Relaxed structures: Zr2TiIn

In Zr2TiIn, one Zr atom in 16 was replaced by Nb or Ta. All runs used one cell of 32 atoms, in which the atoms and the lattice relaxed.

Zr2TiIn (P4/mmm), relaxed in GAM (VASP):
{"group": "P4/mmm", "cell": {"a": 4.423, "c": 4.36}, "sites": [["In", "1c", 0.5, 0.5, 0], ["Ti", "1a", 0, 0, 0], ["Zr", "2e", 0, 0.5, 0.5]]}

Zr2TiIn (P4/mmm), relaxed in r2SCAN+SOC (our DFT code):
{"group": "P4/mmm", "cell": {"a": 4.383, "c": 4.343}, "sites": [["In", "1c", 0.5, 0.5, 0], ["Ti", "1a", 0, 0, 0], ["Zr", "2e", 0, 0.5, 0.5]]}

Zr2TiIn (P4/mmm), relaxed in HSE06 (our DFT code):
{"group": "P4/mmm", "cell": {"a": 4.397, "c": 4.313}, "sites": [["In", "1c", 0.5, 0.5, 0], ["Ti", "1a", 0, 0, 0], ["Zr", "2e", 0, 0.5, 0.5]]}

Nb substituting for Zr in Zr2TiIn (P4/mmm), 1 in 16, relaxed in r2SCAN (our DFT code):
{"group": "Immm", "cell": {"a": 8.719, "b": 8.743, "c": 17.383}, "sites": [["In", "8l", 0, 0.2484, 0.1248], ["In", "8l", 0, 0.2507, 0.3755], ["Nb", "2a", 0, 0, 0], ["Ti", "8m", 0.2448, 0, 0.123], ["Ti", "8m", 0.2491, 0.5, 0.1247], ["Zr", "2b", 0, 0.5, 0.5], ["Zr", "2c", 0, 0, 0.5], ["Zr", "2d", 0, 0.5, 0], ["Zr", "4i", 0, 0, 0.2505], ["Zr", "4j", 0, 0.5, 0.2499], ["Zr", "8k", 0.25, 0.25, 0.25], ["Zr", "8n", 0.2464, 0.2467, 0]]}

Nb substituting for Zr in Zr2TiIn (P4/mmm), 1 in 16, relaxed in PBEsol (our DFT code):
{"group": "Immm", "cell": {"a": 8.601, "b": 8.622, "c": 17.245}, "sites": [["In", "8l", 0, 0.2491, 0.1244], ["In", "8l", 0, 0.2518, 0.3752], ["Nb", "2b", 0, 0.5, 0.5], ["Ti", "8m", 0.245, 0.5, 0.3769], ["Ti", "8m", 0.2491, 0, 0.3755], ["Zr", "2a", 0, 0, 0], ["Zr", "2c", 0, 0, 0.5], ["Zr", "2d", 0, 0.5, 0], ["Zr", "4i", 0, 0, 0.2501], ["Zr", "4j", 0, 0.5, 0.2491], ["Zr", "8k", 0.25, 0.25, 0.25], ["Zr", "8n", 0.2464, 0.2533, 0.5]]}

Nb substituting for Zr in Zr2TiIn (P4/mmm), 1 in 16, relaxed in GAM (VASP):
{"group": "Immm", "cell": {"a": 8.806, "b": 8.819, "c": 17.426}, "sites": [["In", "8l", 0, 0.2492, 0.1245], ["In", "8l", 0, 0.2524, 0.3755], ["Nb", "2b", 0, 0.5, 0.5], ["Ti", "8m", 0.2455, 0.5, 0.3766], ["Ti", "8m", 0.2488, 0, 0.3754], ["Zr", "2a", 0, 0, 0], ["Zr", "2c", 0, 0, 0.5], ["Zr", "2d", 0, 0.5, 0], ["Zr", "4i", 0, 0, 0.2503], ["Zr", "4j", 0, 0.5, 0.2492], ["Zr", "8k", 0.25, 0.25, 0.25], ["Zr", "8n", 0.247, 0.2532, 0.5]]}

Nb substituting for Zr in Zr2TiIn (P4/mmm), 1 in 16, relaxed in r2SCAN+SOC (our DFT code):
{"group": "Immm", "cell": {"a": 8.718, "b": 8.74, "c": 17.378}, "sites": [["In", "8l", 0, 0.2484, 0.1248], ["In", "8l", 0, 0.2507, 0.3755], ["Nb", "2a", 0, 0, 0], ["Ti", "8m", 0.2451, 0, 0.123], ["Ti", "8m", 0.249, 0.5, 0.1246], ["Zr", "2b", 0, 0.5, 0.5], ["Zr", "2c", 0, 0, 0.5], ["Zr", "2d", 0, 0.5, 0], ["Zr", "4i", 0, 0, 0.2505], ["Zr", "4j", 0, 0.5, 0.2499], ["Zr", "8k", 0.25, 0.25, 0.25], ["Zr", "8n", 0.2464, 0.2467, 0]]}

Nb substituting for Zr in Zr2TiIn (P4/mmm), 1 in 16, relaxed in HSE06 (our DFT code):
{"group": "Immm", "cell": {"a": 8.742, "b": 8.765, "c": 17.257}, "sites": [["In", "8l", 0, 0.2483, 0.1247], ["In", "8l", 0, 0.2505, 0.3755], ["Nb", "2a", 0, 0, 0], ["Ti", "8m", 0.2451, 0, 0.1229], ["Ti", "8m", 0.2491, 0.5, 0.1249], ["Zr", "2b", 0, 0.5, 0.5], ["Zr", "2c", 0, 0, 0.5], ["Zr", "2d", 0, 0.5, 0], ["Zr", "4i", 0, 0, 0.2502], ["Zr", "4j", 0, 0.5, 0.2498], ["Zr", "8k", 0.25, 0.25, 0.25], ["Zr", "8n", 0.2466, 0.2466, 0]]}

Ta substituting for Zr in Zr2TiIn (P4/mmm), 1 in 16, relaxed in r2SCAN (our DFT code):
{"group": "Immm", "cell": {"a": 8.716, "b": 8.745, "c": 17.375}, "sites": [["In", "8l", 0, 0.249, 0.1244], ["In", "8l", 0, 0.2517, 0.3752], ["Ta", "2b", 0, 0.5, 0.5], ["Ti", "8m", 0.2435, 0.5, 0.3774], ["Ti", "8m", 0.2491, 0, 0.3755], ["Zr", "2a", 0, 0, 0], ["Zr", "2c", 0, 0, 0.5], ["Zr", "2d", 0, 0.5, 0], ["Zr", "4i", 0, 0, 0.2501], ["Zr", "4j", 0, 0.5, 0.249], ["Zr", "8k", 0.25, 0.25, 0.25], ["Zr", "8n", 0.2461, 0.2538, 0.5]]}

Ta substituting for Zr in Zr2TiIn (P4/mmm), 1 in 16, relaxed in PBEsol (our DFT code):
{"group": "Immm", "cell": {"a": 8.598, "b": 8.626, "c": 17.239}, "sites": [["In", "8l", 0, 0.2483, 0.1249], ["In", "8l", 0, 0.2511, 0.3756], ["Ta", "2a", 0, 0, 0], ["Ti", "8m", 0.2439, 0, 0.1228], ["Ti", "8m", 0.2491, 0.5, 0.1245], ["Zr", "2b", 0, 0.5, 0.5], ["Zr", "2c", 0, 0, 0.5], ["Zr", "2d", 0, 0.5, 0], ["Zr", "4i", 0, 0, 0.2513], ["Zr", "4j", 0, 0.5, 0.2499], ["Zr", "8k", 0.25, 0.25, 0.25], ["Zr", "8n", 0.2462, 0.2465, 0]]}

Ta substituting for Zr in Zr2TiIn (P4/mmm), 1 in 16, relaxed in GAM (VASP):
{"group": "Immm", "cell": {"a": 8.801, "b": 8.821, "c": 17.423}, "sites": [["In", "8l", 0, 0.2476, 0.1246], ["In", "8l", 0, 0.251, 0.3756], ["Ta", "2a", 0, 0, 0], ["Ti", "8m", 0.2442, 0, 0.1231], ["Ti", "8m", 0.2488, 0.5, 0.1245], ["Zr", "2b", 0, 0.5, 0.5], ["Zr", "2c", 0, 0, 0.5], ["Zr", "2d", 0, 0.5, 0], ["Zr", "4i", 0, 0, 0.2512], ["Zr", "4j", 0, 0.5, 0.2499], ["Zr", "8k", 0.25, 0.25, 0.25], ["Zr", "8n", 0.2464, 0.2463, 0]]}

Ta substituting for Zr in Zr2TiIn (P4/mmm), 1 in 16, relaxed in r2SCAN+SOC (our DFT code):
{"group": "Immm", "cell": {"a": 8.716, "b": 8.742, "c": 17.369}, "sites": [["In", "8l", 0, 0.2482, 0.1248], ["In", "8l", 0, 0.251, 0.3756], ["Ta", "2a", 0, 0, 0], ["Ti", "8m", 0.2438, 0, 0.1226], ["Ti", "8m", 0.2491, 0.5, 0.1245], ["Zr", "2b", 0, 0.5, 0.5], ["Zr", "2c", 0, 0, 0.5], ["Zr", "2d", 0, 0.5, 0], ["Zr", "4i", 0, 0, 0.251], ["Zr", "4j", 0, 0.5, 0.2499], ["Zr", "8k", 0.25, 0.25, 0.25], ["Zr", "8n", 0.2462, 0.2463, 0]]}

Ta substituting for Zr in Zr2TiIn (P4/mmm), 1 in 16, relaxed in HSE06 (our DFT code):
{"group": "Immm", "cell": {"a": 8.741, "b": 8.768, "c": 17.254}, "sites": [["In", "8l", 0, 0.2493, 0.1245], ["In", "8l", 0, 0.2517, 0.3752], ["Ta", "2b", 0, 0.5, 0.5], ["Ti", "8m", 0.244, 0.5, 0.3775], ["Ti", "8m", 0.2492, 0, 0.3752], ["Zr", "2a", 0, 0, 0], ["Zr", "2c", 0, 0, 0.5], ["Zr", "2d", 0, 0.5, 0], ["Zr", "4i", 0, 0, 0.2501], ["Zr", "4j", 0, 0.5, 0.2494], ["Zr", "8k", 0.25, 0.25, 0.25], ["Zr", "8n", 0.2464, 0.2537, 0.5]]}
